Relaxed structures: TiVMnFe

Hydrostatic pressure was applied to TiVMnFe. The atoms and the lattice relaxed at each pressure.

TiVMnFe (P4mm), relaxed in PBEsol (GPAW):
{"group": "P4mm", "cell": {"a": 2.881, "c": 5.788}, "sites": [["Fe", "1a", 0, 0, 0.5075], ["Mn", "1a", 0, 0, 0.9888], ["Ti", "1b", 0.5, 0.5, 0.2493], ["V", "1b", 0.5, 0.5, 0.7544]]}

TiVMnFe (P4mm), at 2.5 GPa, relaxed in PBEsol (GPAW):
{"group": "P4mm", "cell": {"a": 2.871, "c": 5.767}, "sites": [["Fe", "1a", 0, 0, 0.5074], ["Mn", "1a", 0, 0, 0.989], ["Ti", "1b", 0.5, 0.5, 0.2493], ["V", "1b", 0.5, 0.5, 0.7543]]}

TiVMnFe (P4mm), at 5 GPa, relaxed in PBEsol (GPAW):
{"group": "P4mm", "cell": {"a": 2.861, "c": 5.747}, "sites": [["Fe", "1a", 0, 0, 0.5073], ["Mn", "1a", 0, 0, 0.9892], ["Ti", "1b", 0.5, 0.5, 0.2493], ["V", "1b", 0.5, 0.5, 0.7542]]}

TiVMnFe (P4mm), at 10 GPa, relaxed in PBEsol (GPAW):
{"group": "P4mm", "cell": {"a": 2.843, "c": 5.71}, "sites": [["Fe", "1a", 0, 0, 0.507], ["Mn", "1a", 0, 0, 0.9896], ["Ti", "1b", 0.5, 0.5, 0.2493], ["V", "1b", 0.5, 0.5, 0.7541]]}
